Relaxed structures: Cd2Hg3ZnTe6

One point defect at a time was put into Cd2Hg3ZnTe6: Cd-on-Hg antisite (site 2 of 3); Hg vacancy (site 3 of 3). The perfect cell has 36 atoms. Its lattice was held, and the atoms relaxed.

Cd2Hg3ZnTe6 (P3m1), relaxed in r2SCAN (VASP):
{"group": "P3m1", "cell": {"a": 4.591, "c": 22.527}, "sites": [["Cd", "1b", "1/3", "2/3", 0.3298], ["Cd", "1c", "2/3", "1/3", 0.1599], ["Hg", "1a", 0, 0, 0.4993], ["Hg", "1b", "1/3", "2/3", 0.8393], ["Hg", "1c", "2/3", "1/3", 0.6694], ["Te", "1a", 0, 0, 0.3732], ["Te", "1a", 0, 0, 0.8833], ["Te", "1b", "1/3", "2/3", 0.2039], ["Te", "1b", "1/3", "2/3", 0.7137], ["Te", "1c", "2/3", "1/3", 0.0338], ["Te", "1c", "2/3", "1/3", 0.5436], ["Zn", "1a", 0, 0, 0.0008]]}

Cd2Hg3ZnTe6 (P3m1), relaxed in PBEsol (VASP):
{"group": "P3m1", "cell": {"a": 4.551, "c": 22.323}, "sites": [["Cd", "1b", "1/3", "2/3", 0.3294], ["Cd", "1c", "2/3", "1/3", 0.1598], ["Hg", "1a", 0, 0, 0.499], ["Hg", "1b", "1/3", "2/3", 0.8396], ["Hg", "1c", "2/3", "1/3", 0.6694], ["Te", "1a", 0, 0, 0.3731], ["Te", "1a", 0, 0, 0.8834], ["Te", "1b", "1/3", "2/3", 0.2037], ["Te", "1b", "1/3", "2/3", 0.7139], ["Te", "1c", "2/3", "1/3", 0.0337], ["Te", "1c", "2/3", "1/3", 0.5437], ["Zn", "1a", 0, 0, 0.0014]]}

Cd2Hg3ZnTe6 (P3m1), relaxed in LDA (CP2K):
{"group": "P3m1", "cell": {"a": 4.52, "c": 22.182}, "sites": [["Cd", "1b", "1/3", "2/3", 0.6708], ["Cd", "1c", "2/3", "1/3", 0.8404], ["Hg", "1a", 0, 0, 0.5013], ["Hg", "1b", "1/3", "2/3", 0.1602], ["Hg", "1c", "2/3", "1/3", 0.3307], ["Te", "1a", 0, 0, 0.1161], ["Te", "1a", 0, 0, 0.6271], ["Te", "1b", "1/3", "2/3", 0.286], ["Te", "1b", "1/3", "2/3", 0.7965], ["Te", "1c", "2/3", "1/3", 0.4564], ["Te", "1c", "2/3", "1/3", 0.9664], ["Zn", "1a", 0, 0, 0.9982]]}

A neutral Cd-on-Hg antisite (site 2 of 3) in Cd2Hg3ZnTe6 (P3m1), 36-atom cell, relaxed in r2SCAN (VASP):
{"group": "P31m", "cell": {"a": 7.952, "c": 22.527}, "sites": [["Cd", "1a", 0, 0, 0.3303], ["Cd", "1a", 0, 0, 0.8401], ["Cd", "2b", "1/3", "2/3", 0.8401], ["Cd", "3c", 0, 0.3334, 0.6702], ["Hg", "2b", "1/3", "2/3", 0.3307], ["Hg", "3c", 0, 0.3333, 0.1607], ["Hg", "3c", 0, 0.667, 0.5007], ["Te", "1a", 0, 0, 0.456], ["Te", "1a", 0, 0, 0.9662], ["Te", "2b", "1/3", "2/3", 0.4565], ["Te", "2b", "1/3", "2/3", 0.9662], ["Te", "3c", 0, 0.3329, 0.2864], ["Te", "3c", 0, 0.3333, 0.7961], ["Te", "3c", 0, 0.6665, 0.1167], ["Te", "3c", 0, 0.6667, 0.6267], ["Zn", "3c", 0, 0.6667, 0.9993]]}

A neutral Cd-on-Hg antisite (site 2 of 3) in Cd2Hg3ZnTe6 (P3m1), 36-atom cell, relaxed in PBEsol (VASP):
{"group": "P31m", "cell": {"a": 7.882, "c": 22.323}, "sites": [["Cd", "1a", 0, 0, 0.3305], ["Cd", "1a", 0, 0, 0.8402], ["Cd", "2b", "1/3", "2/3", 0.8402], ["Cd", "3c", 0, 0.3334, 0.6705], ["Hg", "2b", "1/3", "2/3", 0.3306], ["Hg", "3c", 0, 0.3331, 0.1605], ["Hg", "3c", 0, 0.6668, 0.5009], ["Te", "1a", 0, 0, 0.4561], ["Te", "1a", 0, 0, 0.9663], ["Te", "2b", "1/3", "2/3", 0.4564], ["Te", "2b", "1/3", "2/3", 0.9663], ["Te", "3c", 0, 0.3328, 0.2863], ["Te", "3c", 0, 0.3333, 0.7963], ["Te", "3c", 0, 0.6664, 0.1166], ["Te", "3c", 0, 0.6667, 0.6268], ["Zn", "3c", 0, 0.6667, 0.9987]]}

A neutral Cd-on-Hg antisite (site 2 of 3) in Cd2Hg3ZnTe6 (P3m1), 36-atom cell, relaxed in LDA (CP2K):
{"group": "P31m", "cell": {"a": 7.828, "c": 22.182}, "sites": [["Cd", "1a", 0, 0, 0.1596], ["Cd", "1a", 0, 0, 0.6695], ["Cd", "2b", "1/3", "2/3", 0.1596], ["Cd", "3c", 0, 0.6666, 0.3292], ["Hg", "2b", "1/3", "2/3", 0.6693], ["Hg", "3c", 0, 0.3331, 0.4989], ["Hg", "3c", 0, 0.6669, 0.8396], ["Te", "1a", 0, 0, 0.0336], ["Te", "1a", 0, 0, 0.5439], ["Te", "2b", "1/3", "2/3", 0.0336], ["Te", "2b", "1/3", "2/3", 0.5436], ["Te", "3c", 0, 0.3333, 0.373], ["Te", "3c", 0, 0.3336, 0.8838], ["Te", "3c", 0, 0.6667, 0.2036], ["Te", "3c", 0, 0.6672, 0.7138], ["Zn", "3c", 0, 0.3333, 0.0017]]}

A neutral Hg vacancy (site 3 of 3) in Cd2Hg3ZnTe6 (P3m1), 36-atom cell, relaxed in r2SCAN (VASP):
{"group": "P31m", "cell": {"a": 7.952, "c": 22.527}, "sites": [["Cd", "3c", 0, 0.3332, 0.837], ["Cd", "3c", 0, 0.6778, 0.6641], ["Hg", "2b", "1/3", "2/3", 0.4926], ["Hg", "3c", 0, 0.3428, 0.3403], ["Hg", "3c", 0, 0.6655, 0.1646], ["Te", "1a", 0, 0, 0.1185], ["Te", "1a", 0, 0, 0.6144], ["Te", "2b", "1/3", "2/3", 0.1179], ["Te", "2b", "1/3", "2/3", 0.6237], ["Te", "3c", 0, 0.3044, 0.4626], ["Te", "3c", 0, 0.3333, 0.9651], ["Te", "3c", 0, 0.6669, 0.7928], ["Te", "3c", 0, 0.6703, 0.2899], ["Zn", "1a", 0, 0, 0.9999], ["Zn", "2b", "1/3", "2/3", 0.9993]]}

A neutral Hg vacancy (site 3 of 3) in Cd2Hg3ZnTe6 (P3m1), 36-atom cell, relaxed in PBEsol (VASP):
{"group": "P31m", "cell": {"a": 7.882, "c": 22.323}, "sites": [["Cd", "3c", 0, 0.3335, 0.8366], ["Cd", "3c", 0, 0.6798, 0.6634], ["Hg", "2b", "1/3", "2/3", 0.493], ["Hg", "3c", 0, 0.3395, 0.3408], ["Hg", "3c", 0, 0.6659, 0.1652], ["Te", "1a", 0, 0, 0.1187], ["Te", "1a", 0, 0, 0.6108], ["Te", "2b", "1/3", "2/3", 0.1183], ["Te", "2b", "1/3", "2/3", 0.6238], ["Te", "3c", 0, 0.3007, 0.4638], ["Te", "3c", 0, 0.3334, 0.9647], ["Te", "3c", 0, 0.6674, 0.792], ["Te", "3c", 0, 0.6688, 0.2908], ["Zn", "1a", 0, 0, 0.9995], ["Zn", "2b", "1/3", "2/3", 0.9993]]}

A neutral Hg vacancy (site 3 of 3) in Cd2Hg3ZnTe6 (P3m1), 36-atom cell, relaxed in LDA (CP2K):
{"group": "P31m", "cell": {"a": 7.828, "c": 22.182}, "sites": [["Cd", "3c", 0, 0.3198, 0.3365], ["Cd", "3c", 0, 0.6665, 0.1633], ["Hg", "2b", "1/3", "2/3", 0.5068], ["Hg", "3c", 0, 0.3342, 0.8349], ["Hg", "3c", 0, 0.6612, 0.6592], ["Te", "1a", 0, 0, 0.3899], ["Te", "1a", 0, 0, 0.8816], ["Te", "2b", "1/3", "2/3", 0.3762], ["Te", "2b", "1/3", "2/3", 0.882], ["Te", "3c", 0, 0.3314, 0.7091], ["Te", "3c", 0, 0.3326, 0.208], ["Te", "3c", 0, 0.6666, 0.0352], ["Te", "3c", 0, 0.7012, 0.5359], ["Zn", "1a", 0, 0, 0.0008], ["Zn", "2b", "1/3", "2/3", 0.0011]]}
